V5B4C2 (Cmmm)

The starting structure is that of Ta5B6 (Cmmm), with Ta replaced by V, and the B on one of its sites replaced by C.

Method
VASP relaxed the atoms and the lattice in PBE, with PBE PAW potentials (B, C, V_pv), a 520 eV cutoff, Gaussian smearing of 0.1 eV and 9×9×9 k-points along the computed cell's own vectors. The spins are collinear and spin–orbit coupling is left out, so no moment has an orbital part. An atom's moment is the part within a sphere round it, so the atoms' moments needn't add up to the cell's.

Computing times, on virtual CPUs of a shared server
Method | k-points | Work | Runs | Total CPU time
PBE (VASP) | 9×9×9 | 1 cell of 11 atoms, relaxed | 6 | 2 h
A total includes any relaxation, mostly from another method's geometry, and further runs for band edges, spin states, other properties or references, whose cells and meshes can differ.

The PBE formation energy is against the pure elements, each relaxed by the same method, and has no fitted corrections. In a test on known compounds, such values lay typically 0.05 eV per atom from measured enthalpies, and over 0.18 in one case of ten. It doesn't show whether the crystal is stable against other compounds.

Results
Net spin moment of the 11-atom cell: PBE gives 0.00 μB
Formation energy: PBE gives −0.546 eV/atom
Volume: PBE gives 8.48 Å³ per atom

In PBE the state given has no atom with a moment of 0.1 μB or more, and no gap or one of under 0.1 eV. Its spins started with sizes of 2.5 μB on V. The crystal was first relaxed from a start with parallel spins, and two other patterns of signs were then tried at that geometry. Both ended with much the same moments as the first. An order that wasn't tried may lie lower. The relaxation kept the symmetry of the atoms and their starting spins. Any distortions of under 0.02 Å were then averaged out.

Structure
The crystal is orthorhombic (Cmmm). Its 11-atom cell in POSCAR format:
V5B4C2
1.0
2.8843 0 0
0 0 3.0778
1.4422 -10.5037 0
B C V
4 2 5
Direct
0.5416 0.5 0.9168
0.4584 0.5 0.0832
0.726 0 0.5481
0.274 0 0.4519
0.9153 0.5 0.1693
0.0847 0.5 0.8307
0.8064 0.5 0.3872
0.1936 0.5 0.6128
0.6157 0 0.7687
0.3843 0 0.2313
0 0 0

Spin moments in μB, in the same order of atoms:
PBE: 0.00 0.00 0.00 0.00 0.00 0.00 0.00 0.00 0.00 0.00 0.00